Relaxed structures: Ta2CrV2N5

A uniaxial stress strained Ta2CrV2N5 along [0001]. Positive strain is tensile. The atoms and the rest of the lattice relaxed, so that the only stress is the imposed one.

Ta2CrV2N5 (P3m1), -0.5% uniaxial strain along [0001], relaxed in PBEsol (VASP):
{"group": "P3m1", "cell": {"a": 2.817, "c": 13.444}, "sites": [["Cr", "1a", 0, 0, 0.1043], ["N", "1c", "2/3", "1/3", 0.0119], ["N", "1c", "2/3", "1/3", 0.1991], ["N", "1c", "2/3", "1/3", 0.389], ["N", "1c", "2/3", "1/3", 0.6051], ["N", "1c", "2/3", "1/3", 0.7967], ["Ta", "1a", 0, 0, 0.4967], ["Ta", "1a", 0, 0, 0.9043], ["V", "1a", 0, 0, 0.2924], ["V", "1a", 0, 0, 0.7006]]}

Ta2CrV2N5 (P3m1), +0.5% uniaxial strain along [0001], relaxed in PBEsol (VASP):
{"group": "P3m1", "cell": {"a": 2.812, "c": 13.579}, "sites": [["Cr", "1a", 0, 0, 0.1043], ["N", "1c", "2/3", "1/3", 0.012], ["N", "1c", "2/3", "1/3", 0.1992], ["N", "1c", "2/3", "1/3", 0.389], ["N", "1c", "2/3", "1/3", 0.6051], ["N", "1c", "2/3", "1/3", 0.7966], ["Ta", "1a", 0, 0, 0.4967], ["Ta", "1a", 0, 0, 0.9042], ["V", "1a", 0, 0, 0.2924], ["V", "1a", 0, 0, 0.7005]]}

Ta2CrV2N5 (P3m1), +1% uniaxial strain along [0001], relaxed in PBEsol (VASP):
{"group": "P3m1", "cell": {"a": 2.809, "c": 13.646}, "sites": [["Cr", "1a", 0, 0, 0.1042], ["N", "1c", "2/3", "1/3", 0.0121], ["N", "1c", "2/3", "1/3", 0.1992], ["N", "1c", "2/3", "1/3", 0.3889], ["N", "1c", "2/3", "1/3", 0.6052], ["N", "1c", "2/3", "1/3", 0.7966], ["Ta", "1a", 0, 0, 0.4967], ["Ta", "1a", 0, 0, 0.9041], ["V", "1a", 0, 0, 0.2924], ["V", "1a", 0, 0, 0.7005]]}

Ta2CrV2N5 (P3m1), +1% uniaxial strain along [0001], other dimensions held, relaxed in PBEsol (VASP):
{"group": "P3m1", "cell": {"a": 2.815, "c": 13.646}, "sites": [["Cr", "1a", 0, 0, 0.1042], ["N", "1c", "2/3", "1/3", 0.012], ["N", "1c", "2/3", "1/3", 0.1992], ["N", "1c", "2/3", "1/3", 0.389], ["N", "1c", "2/3", "1/3", 0.6051], ["N", "1c", "2/3", "1/3", 0.7967], ["Ta", "1a", 0, 0, 0.4967], ["Ta", "1a", 0, 0, 0.9041], ["V", "1a", 0, 0, 0.2924], ["V", "1a", 0, 0, 0.7005]]}
